Computed properties of GeSbO2I (I4mm)

GeSbO2I was modelled from PbSbO2I (I4mm) by replacing Pb by Ge.

Method
HSE06: hybrid DFT (VASP), gave the structure
r2SCAN: meta-GGA DFT (VASP), relaxed for itself
SevenNet-0: machine-learned potential, relaxed for itself

Computing times, on virtual CPUs of a shared Intel Xeon server
Method | k-points | One run
HSE06 (VASP) | 4×4×4 | 7.2 min on 4 CPUs
r2SCAN (VASP) | 7×7×7 | 2.2 min on 1 CPU
revTPSS (VASP) | 7×7×7 | 1.7 min on 1 CPU
mTASK (VASP) | 7×7×7 | 81 s on 1 CPU
B3PW91 (VASP) | 4×4×4 | 5.4 min on 2 CPUs
G0W0@PBEsol (VASP) | 4×4×4 | 6.2 min on 16 CPUs
SevenNet-0 | n/a | under 1 s on 1 CPU
One run is the wall time to compute the 5-atom cell from scratch, at fixed geometry with those k-points, plus any analysis of its bands, orbitals and charges, which differs between methods. Semilocal runs correct the energies, forces and stresses of HSE06 (VASP) for a coarse k-mesh, and a single run's time leaves them out.

A machine-learned potential finds that this structure, once disturbed, distorts and gains at least 16 meV per atom. Spin-orbit coupling is left out of the properties listed below, though the crystal holds I and Sb. The formation energy's elemental references include the I2 molecule. The HSE06 k-mesh is coarse, which can put its gap about 0.05 eV off.

Structure
data_GeSbO2I
_symmetry_space_group_name_H-M 'I4mm'
_symmetry_Int_Tables_number 107
_cell_length_a 3.806
_cell_length_b 3.806
_cell_length_c 13.274
_cell_angle_alpha 90
_cell_angle_beta 90
_cell_angle_gamma 90
loop_
_atom_site_label
_atom_site_fract_x
_atom_site_fract_y
_atom_site_fract_z
O1 0 0.5 0.0996
Sb1 0 0 0.6824
I1 0 0 0.3375
Ge1 0 0 0.0198

Ge has 4 I at 3.62 and 4 O at 2.18 Å; Sb has 4 I at 3.39 and 4 O at 2.20 Å.

Stability
At 0 K, PBEsol in the program VASP finds it unstable, with imaginary vibration at the zone centre (down to 52i cm⁻¹).

Properties
Property | Method and value
Band gap (eV) | HSE06 gives 2.04, r2SCAN gives 1.60
Formation energy (eV/atom) | HSE06 gives −0.909, r2SCAN gives −1.026, SevenNet-0 gives −1.025
Volume per atom (Å³) | HSE06 gives 19.23, r2SCAN gives 19.35, SevenNet-0 gives 19.96
Harmonic-mean electron mass (m_e) | r2SCAN gives 0.281
Highest TO phonon at Γ (cm⁻¹) | SevenNet-0 gives 425

In HSE06 the gap is indirect; the valence edge is mainly I p; the conduction edge is mainly Sb p.